Relaxed structures: MnFePd3Ni3

Biaxial strain was applied to MnFePd3Ni3 in the (001) plane. Positive strain is tensile. Indices refer to the conventional cell of the ordered crystal (P4mm). The atoms and the rest of the lattice relaxed, so that the only stress is the imposed one.

MnFePd3Ni3 (P4mm), -0.5% biaxial strain in the (001) plane, spin-polarized, relaxed in PBEsol (Quantum ESPRESSO):
{"group": "P4mm", "cell": {"a": 3.707, "c": 7.264}, "sites": [["Fe", "1a", 0, 0, 0.0188], ["Mn", "1a", 0, 0, 0.484], ["Ni", "1b", 0.5, 0.5, 0.0161], ["Ni", "2c", 0, 0.5, 0.2347], ["Pd", "1b", 0.5, 0.5, 0.4836], ["Pd", "2c", 0, 0.5, 0.7641]]}

MnFePd3Ni3 (P4mm), -1% biaxial strain in the (001) plane, spin-polarized, relaxed in PBEsol (Quantum ESPRESSO):
{"group": "P4mm", "cell": {"a": 3.688, "c": 7.308}, "sites": [["Fe", "1a", 0, 0, 0.0187], ["Mn", "1a", 0, 0, 0.4841], ["Ni", "1b", 0.5, 0.5, 0.016], ["Ni", "2c", 0, 0.5, 0.2349], ["Pd", "1b", 0.5, 0.5, 0.4837], ["Pd", "2c", 0, 0.5, 0.7639]]}

MnFePd3Ni3 (P4mm), -1.5% biaxial strain in the (001) plane, spin-polarized, relaxed in PBEsol (Quantum ESPRESSO):
{"group": "P4mm", "cell": {"a": 3.669, "c": 7.354}, "sites": [["Fe", "1a", 0, 0, 0.0185], ["Mn", "1a", 0, 0, 0.4842], ["Ni", "1b", 0.5, 0.5, 0.0158], ["Ni", "2c", 0, 0.5, 0.235], ["Pd", "1b", 0.5, 0.5, 0.4839], ["Pd", "2c", 0, 0.5, 0.7638]]}

MnFePd3Ni3 (P4mm), -1.5% biaxial strain in the (001) plane, other dimensions held, spin-polarized, relaxed in PBEsol (Quantum ESPRESSO):
{"group": "P4mm", "cell": {"a": 3.669, "c": 7.22}, "sites": [["Fe", "1a", 0, 0, 0.0189], ["Mn", "1a", 0, 0, 0.4837], ["Ni", "1b", 0.5, 0.5, 0.0162], ["Ni", "2c", 0, 0.5, 0.2352], ["Pd", "1b", 0.5, 0.5, 0.4837], ["Pd", "2c", 0, 0.5, 0.7636]]}
